Relaxed structures: BiSbTe3

Shear strain was applied to BiSbTe3 between [11-20] and [1-100]. The strain is the decrease of the right angle between them, in hundredths of a radian. Only the atoms relaxed in the strained cells.

BiSbTe3 (R3m), +1.5% shear strain between [11-20] and [1-100], relaxed in PBE+D3(BJ):
5
Lattice="2.1548 -1.2333 10.0344 0.0187 2.499 10.0344 -2.1736 -1.2657 10.0344" pbc="T T T"
Te 0.001 0 0.063
Te 0.017 0 6.277
Sb -0.009 0 12.034
Bi 0.007 0 18.083
Te -0.015 0 23.749

BiSbTe3 (R3m), +3% shear strain between [11-20] and [1-100], relaxed in PBE+D3(BJ):
5
Lattice="2.1455 -1.217 10.0344 0.0375 2.499 10.0344 -2.183 -1.282 10.0344" pbc="T T T"
Te 0.002 0 0.063
Te 0.033 0.001 6.278
Sb -0.018 -0.001 12.034
Bi 0.013 0 18.083
Te -0.03 0 23.749

BiSbTe3 (R3m), +4.5% shear strain between [11-20] and [1-100], relaxed in PBE+D3(BJ):
5
Lattice="2.1361 -1.2008 10.0344 0.0562 2.499 10.0344 -2.1923 -1.2982 10.0344" pbc="T T T"
Te 0.002 0 0.063
Te 0.05 0.001 6.279
Sb -0.028 -0.003 12.033
Bi 0.02 0.002 18.084
Te -0.045 0 23.747
